Relaxed structures: SrAu2Ag2

In SrAu2Ag2, one Ag atom in 10 was replaced by Cu or Pd. All runs used one cell of 25 atoms, in which the atoms and the lattice relaxed.

SrAu2Ag2 (I4/mmm), relaxed in r2SCAN (our DFT code):
{"group": "I4/mmm", "cell": {"a": 4.188, "c": 12.918}, "sites": [["Ag", "4d", 0, 0.5, 0.25], ["Au", "4e", 0, 0, 0.3953], ["Sr", "2a", 0, 0, 0]]}

SrAu2Ag2 (I4/mmm), relaxed in PBEsol (our DFT code):
{"group": "I4/mmm", "cell": {"a": 4.133, "c": 12.803}, "sites": [["Ag", "4d", 0, 0.5, 0.25], ["Au", "4e", 0, 0, 0.3955], ["Sr", "2a", 0, 0, 0]]}

SrAu2Ag2 (I4/mmm), relaxed in BEEF-vdW (VASP):
{"group": "I4/mmm", "cell": {"a": 4.266, "c": 13.341}, "sites": [["Ag", "4d", 0, 0.5, 0.25], ["Au", "4e", 0, 0, 0.3964], ["Sr", "2a", 0, 0, 0]]}

SrAu2Ag2 (I4/mmm), relaxed in r2SCAN+SOC (our DFT code):
{"group": "I4/mmm", "cell": {"a": 4.192, "c": 12.821}, "sites": [["Ag", "4d", 0, 0.5, 0.25], ["Au", "4e", 0, 0, 0.3952], ["Sr", "2a", 0, 0, 0]]}

SrAu2Ag2 (I4/mmm), relaxed in HSE06 (our DFT code):
{"group": "I4/mmm", "cell": {"a": 4.22, "c": 13.008}, "sites": [["Ag", "4d", 0, 0.5, 0.25], ["Au", "4e", 0, 0, 0.3958], ["Sr", "2a", 0, 0, 0]]}

Cu substituting for Ag in SrAu2Ag2 (I4/mmm), 1 in 10, relaxed in r2SCAN (our DFT code):
{"group": "I-4", "cell": {"a": 9.347, "c": 12.808}, "sites": [["Ag", "2c", 0, 0.5, 0.25], ["Ag", "8g", 0.0995, 0.2025, 0.7503], ["Ag", "8g", 0.1026, 0.1981, 0.2469], ["Au", "4e", 0, 0, 0.3942], ["Au", "8g", 0.0916, 0.6836, 0.8928], ["Au", "8g", 0.1019, 0.7013, 0.1042], ["Cu", "2d", 0, 0.5, 0.75], ["Sr", "2a", 0, 0, 0], ["Sr", "8g", 0.1034, 0.7027, 0.494]]}

Cu substituting for Ag in SrAu2Ag2 (I4/mmm), 1 in 10, relaxed in PBEsol (our DFT code):
{"group": "I-4", "cell": {"a": 9.214, "c": 12.719}, "sites": [["Ag", "2c", 0, 0.5, 0.25], ["Ag", "8g", 0.0992, 0.2037, 0.7498], ["Ag", "8g", 0.1025, 0.1972, 0.2462], ["Au", "4e", 0, 0, 0.3945], ["Au", "8g", 0.0908, 0.6834, 0.894], ["Au", "8g", 0.1034, 0.7015, 0.1046], ["Cu", "2d", 0, 0.5, 0.75], ["Sr", "2a", 0, 0, 0], ["Sr", "8g", 0.1036, 0.7028, 0.4919]]}

Cu substituting for Ag in SrAu2Ag2 (I4/mmm), 1 in 10, relaxed in BEEF-vdW (VASP):
{"group": "I-4", "cell": {"a": 9.513, "c": 13.246}, "sites": [["Ag", "2c", 0, 0.5, 0.25], ["Ag", "8g", 0.0989, 0.2044, 0.7496], ["Ag", "8g", 0.1018, 0.1975, 0.2464], ["Au", "4e", 0, 0, 0.3954], ["Au", "8g", 0.0908, 0.6834, 0.8948], ["Au", "8g", 0.1036, 0.7024, 0.1036], ["Cu", "2d", 0, 0.5, 0.75], ["Sr", "2a", 0, 0, 0], ["Sr", "8g", 0.1031, 0.7024, 0.492]]}

Cu substituting for Ag in SrAu2Ag2 (I4/mmm), 1 in 10, relaxed in r2SCAN+SOC (our DFT code):
{"group": "I-4", "cell": {"a": 9.355, "c": 12.713}, "sites": [["Ag", "2c", 0, 0.5, 0.25], ["Ag", "8g", 0.0999, 0.2017, 0.7505], ["Ag", "8g", 0.1025, 0.1985, 0.2472], ["Au", "4e", 0, 0, 0.3942], ["Au", "8g", 0.0921, 0.6841, 0.8923], ["Au", "8g", 0.1013, 0.7008, 0.1039], ["Cu", "2d", 0, 0.5, 0.75], ["Sr", "2a", 0, 0, 0], ["Sr", "8g", 0.1033, 0.7027, 0.4949]]}

Cu substituting for Ag in SrAu2Ag2 (I4/mmm), 1 in 10, relaxed in HSE06 (our DFT code):
{"group": "I-4", "cell": {"a": 9.417, "c": 12.911}, "sites": [["Ag", "2c", 0, 0.5, 0.25], ["Ag", "8g", 0.0994, 0.2033, 0.75], ["Ag", "8g", 0.102, 0.1979, 0.2473], ["Au", "4e", 0, 0, 0.3949], ["Au", "8g", 0.0926, 0.6862, 0.8939], ["Au", "8g", 0.1021, 0.7011, 0.1041], ["Cu", "2d", 0, 0.5, 0.75], ["Sr", "2a", 0, 0, 0], ["Sr", "8g", 0.1028, 0.7023, 0.4947]]}

Pd substituting for Ag in SrAu2Ag2 (I4/mmm), 1 in 10, relaxed in r2SCAN (our DFT code):
{"group": "I-4", "cell": {"a": 9.339, "c": 12.877}, "sites": [["Ag", "2c", 0, 0.5, 0.25], ["Ag", "8g", 0.0988, 0.2033, 0.7502], ["Ag", "8g", 0.0993, 0.1995, 0.2494], ["Au", "4e", 0, 0, 0.3949], ["Au", "8g", 0.0988, 0.6964, 0.895], ["Au", "8g", 0.1007, 0.7003, 0.1048], ["Pd", "2d", 0, 0.5, 0.75], ["Sr", "2a", 0, 0, 0], ["Sr", "8g", 0.1007, 0.6996, 0.5012]]}

Pd substituting for Ag in SrAu2Ag2 (I4/mmm), 1 in 10, relaxed in PBEsol (our DFT code):
{"group": "I-4", "cell": {"a": 9.214, "c": 12.774}, "sites": [["Ag", "2c", 0, 0.5, 0.25], ["Ag", "8g", 0.0989, 0.2028, 0.7501], ["Ag", "8g", 0.0996, 0.1995, 0.2492], ["Au", "4e", 0, 0, 0.3951], ["Au", "8g", 0.0985, 0.6962, 0.8952], ["Au", "8g", 0.1009, 0.7004, 0.1046], ["Pd", "2d", 0, 0.5, 0.75], ["Sr", "2a", 0, 0, 0], ["Sr", "8g", 0.1008, 0.6997, 0.5005]]}

Pd substituting for Ag in SrAu2Ag2 (I4/mmm), 1 in 10, relaxed in BEEF-vdW (VASP):
{"group": "I-4", "cell": {"a": 9.505, "c": 13.31}, "sites": [["Ag", "2c", 0, 0.5, 0.25], ["Ag", "8g", 0.0988, 0.1997, 0.2496], ["Ag", "8g", 0.0989, 0.2037, 0.7505], ["Au", "4e", 0, 0, 0.396], ["Au", "8g", 0.0992, 0.6968, 0.8959], ["Au", "8g", 0.1002, 0.7, 0.1034], ["Pd", "2d", 0, 0.5, 0.75], ["Sr", "2a", 0, 0, 0], ["Sr", "8g", 0.1006, 0.6995, 0.5023]]}

Pd substituting for Ag in SrAu2Ag2 (I4/mmm), 1 in 10, relaxed in r2SCAN+SOC (our DFT code):
{"group": "I-4", "cell": {"a": 9.354, "c": 12.766}, "sites": [["Ag", "2c", 0, 0.5, 0.25], ["Ag", "8g", 0.0988, 0.2032, 0.7501], ["Ag", "8g", 0.0996, 0.1994, 0.2492], ["Au", "4e", 0, 0, 0.3948], ["Au", "8g", 0.0984, 0.6959, 0.8949], ["Au", "8g", 0.1009, 0.7006, 0.105], ["Pd", "2d", 0, 0.5, 0.75], ["Sr", "2a", 0, 0, 0], ["Sr", "8g", 0.1007, 0.6997, 0.5005]]}

Pd substituting for Ag in SrAu2Ag2 (I4/mmm), 1 in 10, relaxed in HSE06 (our DFT code):
{"group": "I-4", "cell": {"a": 9.406, "c": 12.962}, "sites": [["Ag", "2c", 0, 0.5, 0.25], ["Ag", "8g", 0.0988, 0.2033, 0.7504], ["Ag", "8g", 0.099, 0.1998, 0.2496], ["Au", "4e", 0, 0, 0.3954], ["Au", "8g", 0.0993, 0.6969, 0.8951], ["Au", "8g", 0.1004, 0.6998, 0.1041], ["Pd", "2d", 0, 0.5, 0.75], ["Sr", "2a", 0, 0, 0], ["Sr", "8g", 0.1006, 0.6993, 0.5026]]}
